Relaxed structures: CoSi

The amount of Al in CoSi was varied, by putting it in place of one Co atom in cells of 64, 32 and 16 atoms. In each cell the atoms and the lattice relaxed.

CoSi (P213), relaxed in mBEEF (VASP):
{"group": "P2_13", "cell": {"a": 4.355}, "sites": [["Co", "4a", 0.1462, 0.8538, 0.3538], ["Si", "4a", 0.1565, 0.6565, 0.8435]]}

Al substituting for Co in CoSi (P213), 3.12% Al, relaxed in r2SCAN (our DFT code):
{"group": "R3", "cell": {"a": 12.422, "c": 15.282}, "sites": [["Al", "3a", 0, 0, 0.4504], ["Co", "3a", 0, 0, 0.9477], ["Co", "9b", 0.0014, 0.5034, 0.9473], ["Co", "9b", 0.0131, 0.3812, 0.184], ["Co", "9b", 0.014, 0.881, 0.1822], ["Co", "9b", 0.0153, 0.881, 0.6858], ["Co", "9b", 0.0171, 0.3826, 0.6824], ["Co", "9b", 0.0347, 0.83, 0.516], ["Co", "9b", 0.0362, 0.8187, 0.0168], ["Co", "9b", 0.166, 0.8322, 0.7814], ["Co", "9b", 0.1788, 0.7161, 0.5172], ["Co", "9b", 0.1873, 0.7156, 0.0194], ["Si", "3a", 0, 0, 0.2899], ["Si", "3a", 0, 0, 0.7976], ["Si", "9b", 0.0497, 0.6976, 0.4013], ["Si", "9b", 0.0525, 0.1977, 0.9007], ["Si", "9b", 0.0532, 0.6988, 0.901], ["Si", "9b", 0.0563, 0.2099, 0.3969], ["Si", "9b", 0.1354, 0.0215, 0.0665], ["Si", "9b", 0.1438, 0.0211, 0.5768], ["Si", "9b", 0.1458, 0.4481, 0.8998], ["Si", "9b", 0.146, 0.4493, 0.4032], ["Si", "9b", 0.1659, 0.3346, 0.1294], ["Si", "9b", 0.166, 0.8315, 0.6301]]}

Al substituting for Co in CoSi (P213), 3.12% Al, relaxed in PBEsol (our DFT code):
{"group": "R3", "cell": {"a": 12.43, "c": 15.291}, "sites": [["Al", "3a", 0, 0, 0.4503], ["Co", "3a", 0, 0, 0.9477], ["Co", "9b", 0.0014, 0.5035, 0.9473], ["Co", "9b", 0.0131, 0.3814, 0.184], ["Co", "9b", 0.0139, 0.8808, 0.1822], ["Co", "9b", 0.0152, 0.881, 0.6859], ["Co", "9b", 0.017, 0.3826, 0.6824], ["Co", "9b", 0.0348, 0.83, 0.5159], ["Co", "9b", 0.0363, 0.8188, 0.0168], ["Co", "9b", 0.166, 0.8323, 0.7814], ["Co", "9b", 0.1788, 0.7159, 0.5172], ["Co", "9b", 0.1871, 0.7155, 0.0193], ["Si", "3a", 0, 0, 0.2896], ["Si", "3a", 0, 0, 0.7975], ["Si", "9b", 0.0497, 0.6974, 0.4014], ["Si", "9b", 0.0526, 0.1975, 0.9009], ["Si", "9b", 0.0534, 0.6988, 0.9011], ["Si", "9b", 0.0564, 0.2099, 0.397], ["Si", "9b", 0.1356, 0.0217, 0.0666], ["Si", "9b", 0.1436, 0.0213, 0.5768], ["Si", "9b", 0.1455, 0.448, 0.8998], ["Si", "9b", 0.1458, 0.4493, 0.4033], ["Si", "9b", 0.1659, 0.8313, 0.6299], ["Si", "9b", 0.166, 0.3348, 0.1292]]}

Al substituting for Co in CoSi (P213), 3.12% Al, relaxed in r2SCAN+rVV10 (our DFT code):
{"group": "R3", "cell": {"a": 12.4, "c": 15.255}, "sites": [["Al", "3a", 0, 0, 0.4504], ["Co", "3a", 0, 0, 0.9478], ["Co", "9b", 0.0014, 0.5034, 0.9474], ["Co", "9b", 0.0132, 0.3813, 0.1839], ["Co", "9b", 0.0142, 0.881, 0.1822], ["Co", "9b", 0.0154, 0.8811, 0.6858], ["Co", "9b", 0.0172, 0.3827, 0.6823], ["Co", "9b", 0.0346, 0.8298, 0.5159], ["Co", "9b", 0.0362, 0.8186, 0.0167], ["Co", "9b", 0.166, 0.8322, 0.7815], ["Co", "9b", 0.179, 0.7161, 0.5171], ["Co", "9b", 0.1873, 0.7157, 0.0194], ["Si", "3a", 0, 0, 0.2899], ["Si", "3a", 0, 0, 0.7977], ["Si", "9b", 0.0497, 0.6977, 0.4013], ["Si", "9b", 0.0525, 0.1977, 0.9007], ["Si", "9b", 0.0531, 0.6988, 0.901], ["Si", "9b", 0.0563, 0.2098, 0.3969], ["Si", "9b", 0.1354, 0.0215, 0.0665], ["Si", "9b", 0.1438, 0.0211, 0.5768], ["Si", "9b", 0.1458, 0.4481, 0.8998], ["Si", "9b", 0.1461, 0.4493, 0.4032], ["Si", "9b", 0.1659, 0.3346, 0.1294], ["Si", "9b", 0.1659, 0.8314, 0.6301]]}

Al substituting for Co in CoSi (P213), 6.25% Al, relaxed in r2SCAN (our DFT code):
{"group": "R3", "cell": {"a": 12.455, "c": 7.68}, "sites": [["Al", "3a", 0, 0, 0.9005], ["Co", "9b", 0.0481, 0.6984, 0.6989], ["Co", "9b", 0.0506, 0.1971, 0.705], ["Co", "9b", 0.1356, 0.0153, 0.3684], ["Co", "9b", 0.162, 0.4597, 0.6969], ["Co", "9b", 0.1631, 0.334, 0.2279], ["Si", "3a", 0, 0, 0.582], ["Si", "9b", 0.0021, 0.5013, 0.5921], ["Si", "9b", 0.0179, 0.3831, 0.135], ["Si", "9b", 0.0211, 0.8779, 0.1515], ["Si", "9b", 0.03, 0.8128, 0.4707], ["Si", "9b", 0.1808, 0.7239, 0.4594]]}

Al substituting for Co in CoSi (P213), 6.25% Al, relaxed in PBEsol (our DFT code):
{"group": "R3", "cell": {"a": 12.464, "c": 7.684}, "sites": [["Al", "3a", 0, 0, 0.9005], ["Co", "9b", 0.0484, 0.6985, 0.6989], ["Co", "9b", 0.0503, 0.197, 0.7048], ["Co", "9b", 0.1356, 0.0152, 0.3685], ["Co", "9b", 0.1619, 0.4595, 0.697], ["Co", "9b", 0.1632, 0.3341, 0.2278], ["Si", "3a", 0, 0, 0.5815], ["Si", "9b", 0.0025, 0.5013, 0.5917], ["Si", "9b", 0.0181, 0.3832, 0.1354], ["Si", "9b", 0.0213, 0.8783, 0.1515], ["Si", "9b", 0.0298, 0.8125, 0.4707], ["Si", "9b", 0.1808, 0.7238, 0.4596]]}

Al substituting for Co in CoSi (P213), 6.25% Al, relaxed in r2SCAN+rVV10 (our DFT code):
{"group": "R3", "cell": {"a": 12.433, "c": 7.666}, "sites": [["Al", "3a", 0, 0, 0.9005], ["Co", "9b", 0.0482, 0.6984, 0.6988], ["Co", "9b", 0.0506, 0.1971, 0.7049], ["Co", "9b", 0.1356, 0.0154, 0.3684], ["Co", "9b", 0.1618, 0.4595, 0.6969], ["Co", "9b", 0.1631, 0.334, 0.2281], ["Si", "3a", 0, 0, 0.5821], ["Si", "9b", 0.0021, 0.5012, 0.5922], ["Si", "9b", 0.0179, 0.3831, 0.135], ["Si", "9b", 0.021, 0.878, 0.1514], ["Si", "9b", 0.03, 0.8128, 0.4706], ["Si", "9b", 0.1808, 0.7238, 0.4594]]}

Al substituting for Co in CoSi (P213), 12.5% Al, relaxed in r2SCAN (our DFT code):
{"group": "R3", "cell": {"a": 6.274, "c": 15.477}, "sites": [["Al", "3a", 0, 0, 0.4487], ["Co", "3a", 0, 0, 0.9461], ["Co", "9b", 0.0749, 0.4065, 0.8475], ["Co", "9b", 0.1049, 0.3835, 0.3532], ["Si", "3a", 0, 0, 0.289], ["Si", "3a", 0, 0, 0.7963], ["Si", "9b", 0.0192, 0.7737, 0.0646], ["Si", "9b", 0.0434, 0.7581, 0.5747]]}

Al substituting for Co in CoSi (P213), 12.5% Al, relaxed in PBEsol (our DFT code):
{"group": "R3", "cell": {"a": 6.276, "c": 15.488}, "sites": [["Al", "3a", 0, 0, 0.4486], ["Co", "3a", 0, 0, 0.9461], ["Co", "9b", 0.0751, 0.4064, 0.8475], ["Co", "9b", 0.1043, 0.3833, 0.3532], ["Si", "3a", 0, 0, 0.2886], ["Si", "3a", 0, 0, 0.7962], ["Si", "9b", 0.0192, 0.7734, 0.0647], ["Si", "9b", 0.0438, 0.7592, 0.5748]]}

Al substituting for Co in CoSi (P213), 12.5% Al, relaxed in r2SCAN+rVV10 (our DFT code):
{"group": "R3", "cell": {"a": 6.262, "c": 15.45}, "sites": [["Al", "3a", 0, 0, 0.4487], ["Co", "3a", 0, 0, 0.9462], ["Co", "9b", 0.0752, 0.4062, 0.8475], ["Co", "9b", 0.1047, 0.3836, 0.3532], ["Si", "3a", 0, 0, 0.2891], ["Si", "3a", 0, 0, 0.7964], ["Si", "9b", 0.0193, 0.7737, 0.0646], ["Si", "9b", 0.0433, 0.7581, 0.5746]]}

Al substituting for Co in CoSi (P213), 12.5% Al, relaxed in mBEEF (VASP):
{"group": "R3", "cell": {"a": 6.238, "c": 15.38}, "sites": [["Al", "3a", 0, 0, 0.4491], ["Co", "3a", 0, 0, 0.9469], ["Co", "9b", 0.0749, 0.406, 0.8473], ["Co", "9b", 0.1052, 0.3824, 0.3531], ["Si", "3a", 0, 0, 0.2886], ["Si", "3a", 0, 0, 0.7964], ["Si", "9b", 0.0183, 0.7725, 0.0648], ["Si", "9b", 0.0442, 0.7588, 0.5745]]}

Al substituting for Co in CoSi (P213), 12.5% Al, relaxed in HSE06 (our DFT code):
{"group": "R3", "cell": {"a": 6.249, "c": 15.41}, "sites": [["Al", "3a", 0, 0, 0.4485], ["Co", "3a", 0, 0, 0.9453], ["Co", "9b", 0.0024, 0.26, 0.181], ["Co", "9b", 0.1068, 0.3833, 0.3534], ["Si", "3a", 0, 0, 0.2884], ["Si", "3a", 0, 0, 0.7959], ["Si", "9b", 0.0179, 0.7739, 0.0648], ["Si", "9b", 0.0455, 0.7597, 0.5748]]}

Al substituting for Co in CoSi (P213), 12.5% Al, relaxed in LDA (SIESTA):
{"group": "R3", "cell": {"a": 6.232, "c": 15.396}, "sites": [["Al", "3a", 0, 0, 0.4487], ["Co", "3a", 0, 0, 0.9464], ["Co", "9b", 0.0758, 0.4059, 0.8474], ["Co", "9b", 0.1042, 0.3832, 0.3531], ["Si", "3a", 0, 0, 0.2889], ["Si", "3a", 0, 0, 0.7963], ["Si", "9b", 0.0198, 0.7735, 0.0647], ["Si", "9b", 0.0437, 0.7593, 0.5746]]}
